Tetragonal Ti2V2NiZn from first principles

Ti2V2NiZn was built from Ti4NiZn (P4/mmm) by replacing 50% of the Ti by V in an ordered pattern.

Structure relaxed by r2SCAN in a DFT program. Relaxed separately: the hybrid HSE06, PBEsol and the machine-learned potential SevenNet-l3i5.

Computing times, on virtual CPUs of a shared AMD EPYC server
Method | k-points | One run
r2SCAN | 8×8×8 | 2.8 min on 1 CPU
PBEsol | 8×8×8 | 2.3 min on 1 CPU
r2SCAN+rVV10 | 8×8×8 | 94 s on 1 CPU
HSE06 | 8×8×8 | 92 s on 16 CPUs
HSEsol | 8×8×8 | 2.3 min on 16 CPUs
SevenNet-l3i5 | n/a | under 1 s on 1 CPU
One run is the wall time to compute the 12-atom cell from scratch, at fixed geometry with those k-points, plus any analysis of its bands, orbitals and charges, which differs between methods.

A machine-learned potential finds that this structure, once disturbed, distorts and gains at least 10 meV per atom. The properties listed below are for a state with no moment on Ni. HSE06 tends to make a metal's bands too wide and its moments too large, so a GGA is often nearer to measurement. The density of states is a broadened average over interpolated bands, and can be 20% or more from the value at the Fermi level itself.

data_Ti2V2NiZn
_symmetry_space_group_name_H-M 'I-4m2'
_symmetry_Int_Tables_number 119
_cell_length_a 4.277
_cell_length_b 4.277
_cell_length_c 18.438
_cell_angle_alpha 90
_cell_angle_beta 90
_cell_angle_gamma 90
loop_
_atom_site_label
_atom_site_fract_x
_atom_site_fract_y
_atom_site_fract_z
V1 0 0 0.1597
Ti1 0 0 0.3333
Ti2 0.5 0 0.0729
V2 0 0.5 0.0845
Ni1 0 0 0
Ni2 0 0 0.5
Zn1 0.5 0 0.25
Zn2 0 0.5 0.25

Method | Formation energy (eV/atom) | Volume per atom (Å³) | Density of states within 0.4 eV of E_F (states/eV per atom)
r2SCAN | −0.079 | 14.05 | 1.06
HSE06 | −0.042 | 14.04 | 0.68
PBEsol | −0.079 | 13.76 | 1.13
SevenNet-l3i5 | −0.156 | 14.34 | n/a

It has no band gap in r2SCAN, and the states at the Fermi level are mainly V d and Ti d. It has none in HSE06 or HSEsol either.

At 0 K, r2SCAN finds it unstable, with imaginary vibration at the zone centre (down to 64i cm⁻¹).